Crystal record: Sr5FeCr4O14 (P-3m1)

The starting structure is that of Ba5Cr5O14 (C2/m), with the Cr on one of its sites replaced by Fe, and Ba replaced by Sr.

VASP relaxed the atoms and the lattice in PBE+U, with PBE PAW potentials (O, Cr_pv, Fe_pv, Sr_sv), a 520 eV cutoff, Gaussian smearing of 0.05 eV, U = 3.7 eV on Cr d, U = 5.3 eV on Fe d and 5×5×2 k-points along the computed cell's own vectors. r2SCAN was run once at that geometry, with no U, from the same starting spins. Its potential for Cr has the 3p shell in the core. The spins are collinear and spin–orbit coupling is left out, so no moment has an orbital part. An atom's moment is the part within a sphere round it, so the atoms' moments needn't add up to the cell's. In a test, such moments on V to Ni lay typically 0.2 to 0.4 μB from measured ordered moments. In a test, a search of spin orders like the one below ended with antiparallel spins for three in four known antiferromagnets, and with parallel ones for seven in eight ferromagnets.

Computing times, on virtual CPUs of a shared Intel Xeon server
Method | k-points | Work | Runs | Total CPU time
PBE+U (VASP) | 5×5×2 | 1 cell of 24 atoms, relaxed | 11 | 7.1 h
r2SCAN (VASP) | 5×5×2 | 1 cell of 24 atoms, fixed geometry | 1 | 2.3 h
A total includes any relaxation, mostly from another method's geometry, and further runs for band edges, spin states, other properties or references, whose cells and meshes can differ.

In a metal, r2SCAN tends to overstate moments. The PBE+U formation energy is against the pure elements, each relaxed by the same method but with no U on Cr or Fe. It includes the fitted corrections of Wang et al. (2021) that the Materials Project uses: −0.687 eV for each O, −1.999 eV for each Cr and −2.256 eV for each Fe. In a test on known compounds, such values lay typically 0.05 eV per atom from measured enthalpies, and over 0.18 in one case of ten. It doesn't show whether the crystal is stable against other compounds.

The crystal is trigonal (P-3m1). Its 24-atom cell in extended XYZ format, in Å:
24
Lattice="4.9065 -2.8328 0.0106 4.9065 2.8328 0.0106 -0.0255 0 11.784" pbc="T T T"
O 3.27 0 0.262
O 6.517 0 11.544
O 1.594 0 9.677
O 4.078 1.434 9.682
O 4.078 -1.434 9.682
O 8.193 0 2.129
O 5.71 -1.434 2.123
O 5.71 1.434 2.123
O 1.545 0 4.616
O 4.119 1.486 4.622
O 4.119 -1.486 4.622
O 8.242 0 7.189
O 5.669 -1.486 7.184
O 5.669 1.486 7.184
Cr 3.249 0 10.343
Cr 6.539 0 1.462
Cr -0.018 0 8.414
Cr -0.007 0 3.37
Fe -0.013 0 5.892
Sr 0 0 0
Sr 3.265 0 2.792
Sr 6.523 0 9.013
Sr 3.257 0 6.641
Sr 6.531 0 5.164

Spin moments in μB, in the same order of atoms:
PBE+U: −0.08 −0.08 −0.02 −0.02 −0.02 −0.02 −0.02 −0.02 0.09 0.09 0.09 0.09 0.09 0.09 1.67 1.67 −2.86 −2.86 4.16 0.00 0.01 0.01 0.00 0.00
r2SCAN: −0.04 −0.04 0.01 0.01 0.01 0.01 0.01 0.01 0.11 0.11 0.11 0.11 0.11 0.11 1.43 1.43 −2.74 −2.74 3.91 0.00 0.01 0.01 0.00 0.00

Net spin moment of the 24-atom cell: PBE+U gives 2.00 μB, r2SCAN gives 2.01 μB
Formation energy: PBE+U gives −2.562 eV/atom
Volume: PBE+U gives 13.65 Å³ per atom

In PBE+U the state given has antiparallel spins that don't cancel, and no gap or one of under 0.1 eV. Its spins started with sizes of 4 μB on Cr and 5 μB on Fe. The crystal was first relaxed from a start with parallel spins, and two other patterns of signs were then tried at that geometry. The lower lay 46 meV per atom of Cr or Fe below the first state, so it was relaxed in its turn and is the one given. The first had parallel spins, with a net moment of 14.00 μB for this cell. An order that wasn't tried may lie lower. The relaxation kept the symmetry of the atoms and their starting spins. Any distortions of under 0.02 Å were then averaged out. The crystal started in the space group C2/m and ended in P-3m1. That change may belong to this one state at 0 K, and need not be seen in a sample.